Relaxed structures: InGaPAs

Biaxial strain was applied to InGaPAs in the (0001) plane. Positive strain is tensile. Indices refer to the conventional cell of the ordered crystal (P3m1). The atoms and the rest of the lattice relaxed, so that the only stress is the imposed one.

InGaPAs (P3m1), -0.8% biaxial strain in the (0001) plane, relaxed in PBEsol (VASP):
{"group": "P3m1", "cell": {"a": 4.023, "c": 6.769}, "sites": [["As", "1c", "2/3", "1/3", 0.8549], ["Ga", "1c", "2/3", "1/3", 0.4934], ["In", "1b", "1/3", "2/3", 0.0119], ["P", "1b", "1/3", "2/3", 0.3878]]}

InGaPAs (P3m1), -1.6% biaxial strain in the (0001) plane, relaxed in PBEsol (VASP):
{"group": "P3m1", "cell": {"a": 3.991, "c": 6.795}, "sites": [["As", "1c", "2/3", "1/3", 0.8536], ["Ga", "1c", "2/3", "1/3", 0.4939], ["In", "1b", "1/3", "2/3", 0.0132], ["P", "1b", "1/3", "2/3", 0.3872]]}

InGaPAs (P3m1), -2.4% biaxial strain in the (0001) plane, relaxed in PBEsol (VASP):
{"group": "P3m1", "cell": {"a": 3.959, "c": 6.822}, "sites": [["As", "1c", "2/3", "1/3", 0.8523], ["Ga", "1c", "2/3", "1/3", 0.4945], ["In", "1b", "1/3", "2/3", 0.0145], ["P", "1b", "1/3", "2/3", 0.3866]]}

InGaPAs (P3m1), -2.4% biaxial strain in the (0001) plane, other dimensions held, relaxed in PBEsol (VASP):
{"group": "P3m1", "cell": {"a": 3.959, "c": 6.743}, "sites": [["As", "1c", "2/3", "1/3", 0.8529], ["Ga", "1c", "2/3", "1/3", 0.4936], ["In", "1b", "1/3", "2/3", 0.014], ["P", "1b", "1/3", "2/3", 0.3876]]}
